Crystal record: TlSeO2F (P21/m)

This crystal was built from KSeO2F (P21/m) by replacing K by Tl.

Structure relaxed by r2SCAN in the program VASP. Also run on that structure: the hybrid HSE06 (VASP). Relaxed separately: PBEsol (GPAW).

Computing times, on virtual CPUs of a shared AMD EPYC server
Method | k-points | One run
r2SCAN (VASP) | 6×4×4 | not given
r2SCAN (GPAW) | 6×4×4 | 10 min on 8 CPUs
PBEsol (GPAW) | 6×4×4 | 3.5 min on 4 CPUs
mBJ (VASP) | 6×4×4 | not given
PBEsol0 (VASP) | 3×2×2 | not given
HSE06 (VASP) | 3×2×2 | not given
HSE06+BSE (VASP) | 6×4×4 | not given
One run is the wall time to compute the 10-atom cell from scratch, at fixed geometry with those k-points, plus any analysis of its bands, orbitals and charges, which differs between methods. The time of a method with +BSE in its name includes its semilocal bands and screening, but not the run whose gap it borrows.

Spin-orbit coupling is left out of the properties listed below, though the crystal holds Tl.

Property | Method and value
Band gap (eV) | r2SCAN gives 3.10, HSE06 gives 3.89, PBEsol gives 2.48
Formation energy (eV/atom) | r2SCAN gives −1.213, PBEsol gives −1.106
Volume per atom (Å³) | r2SCAN gives 19.64, PBEsol gives 19.05
Harmonic-mean electron mass (m_e) | r2SCAN gives 1.001
Harmonic-mean hole mass (m_e) | r2SCAN gives 1.91, PBEsol gives 1.76

In r2SCAN the gap is indirect; the valence edge is mainly O p and Tl s; the conduction edge is mainly Se p and O p. The machine-learned potential SevenNet-0 disagrees on the volume per atom, giving 22.37 Å³. Excitons were added by the Bethe-Salpeter equation (HSE06+BSE, in VASP), on r2SCAN bands moved rigidly to the gap of HSE06. In tests, such excitons' binding energies lay 10 to 90% above those of published calculations. The ions are held still. In a polar crystal their screening weakens the real binding, at times severalfold if it is well under 1 eV. The equation's k-mesh and limited bands can put its refractive index 5% off, or 10% near the absorption edge. HSE06's gap is often 1 to 3 eV too narrow in a wide-gap crystal, and about 1 eV in a thin film, which puts the excitons too low by as much, and an index up to 15% too high. In HSE06+BSE, the lowest direct exciton's binding energy is 1.26 eV, the lowest bright exciton's energy is 2.70 eV and the mean refractive index at 589 nm is 2.10. The binding energy counts from the smallest direct gap, and that exciton is bright.

At 0 K, the machine-learned potential SevenNet-0 finds a vibration that is very soft or unstable.

The crystal is monoclinic (P21/m). Its primitive cell in fractional coordinates:
a, b, c = 4.577, 6.17, 7.401 Å; α, β, γ = 90°, 110.04°, 90°
O 0.3865 0.0353 0.7084
O 0.6135 0.9647 0.2916
O 0.6135 0.5353 0.2916
O 0.3865 0.4647 0.7084
F 0.0774 0.25 0.8987
F 0.9226 0.75 0.1013
Tl 0.15 0.25 0.3303
Tl 0.85 0.75 0.6697
Se 0.4563 0.25 0.8507
Se 0.5437 0.75 0.1493

Tl has 1 F at 3.10 and 6 O at 2.85 to 2.95 Å; Se has 1 F at 1.89 and 2 O at 1.65 Å.